Relaxed structures: Mg3MnO4

In Mg3MnO4, every Mg atom was replaced by Cu or Zn. Each began in the structure of Mg3MnO4, and the atoms and the lattice relaxed within its symmetry.

Mg3MnO4 (Pmmm), spin-polarized, relaxed in HISS:
{"group": "Pmmm", "cell": {"a": 3.0, "b": 4.257, "c": 6.036}, "sites": [["Mg", "1a", 0, 0, 0], ["Mg", "2t", 0.5, 0.5, 0.2455], ["Mn", "1c", 0, 0, 0.5], ["O", "1e", 0, 0.5, 0], ["O", "1g", 0, 0.5, 0.5], ["O", "2s", 0.5, 0, 0.2374]]}

Mg3MnO4 (Pmmm), spin-polarized, relaxed in HSE06:
{"group": "Pmmm", "cell": {"a": 3.007, "b": 4.268, "c": 6.053}, "sites": [["Mg", "1a", 0, 0, 0], ["Mg", "2t", 0.5, 0.5, 0.2458], ["Mn", "1c", 0, 0, 0.5], ["O", "1e", 0, 0.5, 0], ["O", "1g", 0, 0.5, 0.5], ["O", "2s", 0.5, 0, 0.2374]]}

Zn3MnO4 (Pmmm), spin-polarized, relaxed in r2SCAN:
{"group": "Pmmm", "cell": {"a": 3.036, "b": 4.323, "c": 6.098}, "sites": [["Mn", "1c", 0, 0, 0.5], ["O", "1e", 0, 0.5, 0], ["O", "1g", 0, 0.5, 0.5], ["O", "2s", 0.5, 0, 0.242], ["Zn", "1a", 0, 0, 0], ["Zn", "2t", 0.5, 0.5, 0.2462]]}

Zn3MnO4 (Pmmm), spin-polarized, relaxed in HISS:
{"group": "Pmmm", "cell": {"a": 3.029, "b": 4.31, "c": 6.077}, "sites": [["Mn", "1c", 0, 0, 0.5], ["O", "1e", 0, 0.5, 0], ["O", "1g", 0, 0.5, 0.5], ["O", "2s", 0.5, 0, 0.2408], ["Zn", "1a", 0, 0, 0], ["Zn", "2t", 0.5, 0.5, 0.2457]]}

Zn3MnO4 (Pmmm), spin-polarized, relaxed in HSE06:
{"group": "Pmmm", "cell": {"a": 3.043, "b": 4.327, "c": 6.107}, "sites": [["Mn", "1c", 0, 0, 0.5], ["O", "1e", 0, 0.5, 0], ["O", "1g", 0, 0.5, 0.5], ["O", "2s", 0.5, 0, 0.2417], ["Zn", "1a", 0, 0, 0], ["Zn", "2t", 0.5, 0.5, 0.2461]]}
